Relaxed structures: MgHfB4

In MgHfB4, one Mg atom in 4 was replaced by Li, Ag or Cd. All runs used one cell of 24 atoms, in which the atoms and the lattice relaxed.

Li substituting for Mg in MgHfB4 (Pmmm), 1 in 4, relaxed in r2SCAN (VASP):
{"group": "Fmmm", "cell": {"a": 6.951, "b": 10.682, "c": 12.45}, "sites": [["B", "16k", 0.25, 0.1656, 0.25], ["B", "16o", 0.2498, 0.1652, 0.5], ["B", "32p", 0.2492, 0.0825, 0.3755], ["Hf", "16m", 0, 0.2487, 0.1244], ["Li", "4a", 0, 0, 0], ["Mg", "4b", 0, 0, 0.5], ["Mg", "8i", 0, 0, 0.2488]]}

Li substituting for Mg in MgHfB4 (Pmmm), 1 in 4, relaxed in PBEsol (VASP):
{"group": "Fmmm", "cell": {"a": 6.907, "b": 10.653, "c": 12.425}, "sites": [["B", "16k", 0.25, 0.1658, 0.25], ["B", "16o", 0.2499, 0.1654, 0.5], ["B", "32p", 0.2494, 0.0827, 0.3755], ["Hf", "16m", 0, 0.2488, 0.1245], ["Li", "4a", 0, 0, 0], ["Mg", "4b", 0, 0, 0.5], ["Mg", "8i", 0, 0, 0.2488]]}

Ag substituting for Mg in MgHfB4 (Pmmm), 1 in 4, relaxed in r2SCAN (VASP):
{"group": "Fmmm", "cell": {"a": 7.014, "b": 10.71, "c": 12.492}, "sites": [["Ag", "4a", 0, 0, 0], ["B", "16k", 0.25, 0.1656, 0.25], ["B", "16o", 0.2413, 0.1672, 0.5], ["B", "32p", 0.2407, 0.0831, 0.3743], ["Hf", "16m", 0, 0.248, 0.125], ["Mg", "4b", 0, 0, 0.5], ["Mg", "8i", 0, 0, 0.2493]]}

Ag substituting for Mg in MgHfB4 (Pmmm), 1 in 4, relaxed in PBEsol (VASP):
{"group": "Fmmm", "cell": {"a": 6.958, "b": 10.68, "c": 12.462}, "sites": [["Ag", "4a", 0, 0, 0], ["B", "16k", 0.25, 0.1659, 0.25], ["B", "16o", 0.2418, 0.1673, 0.5], ["B", "32p", 0.2413, 0.0831, 0.3744], ["Hf", "16m", 0, 0.248, 0.125], ["Mg", "4b", 0, 0, 0.5], ["Mg", "8i", 0, 0, 0.2491]]}

Cd substituting for Mg in MgHfB4 (Pmmm), 1 in 4, relaxed in r2SCAN (VASP):
{"group": "Fmmm", "cell": {"a": 7.028, "b": 10.759, "c": 12.518}, "sites": [["B", "16k", 0.25, 0.1662, 0.25], ["B", "16o", 0.2424, 0.1677, 0.5], ["B", "32p", 0.2407, 0.0836, 0.3739], ["Cd", "4a", 0, 0, 0], ["Hf", "16m", 0, 0.2489, 0.1254], ["Mg", "4b", 0, 0, 0.5], ["Mg", "8i", 0, 0, 0.2504]]}

Cd substituting for Mg in MgHfB4 (Pmmm), 1 in 4, relaxed in PBEsol (VASP):
{"group": "Fmmm", "cell": {"a": 6.979, "b": 10.726, "c": 12.485}, "sites": [["B", "16k", 0.25, 0.1663, 0.25], ["B", "16o", 0.2424, 0.1678, 0.5], ["B", "32p", 0.2409, 0.0836, 0.3739], ["Cd", "4a", 0, 0, 0], ["Hf", "16m", 0, 0.2487, 0.1253], ["Mg", "4b", 0, 0, 0.5], ["Mg", "8i", 0, 0, 0.25]]}
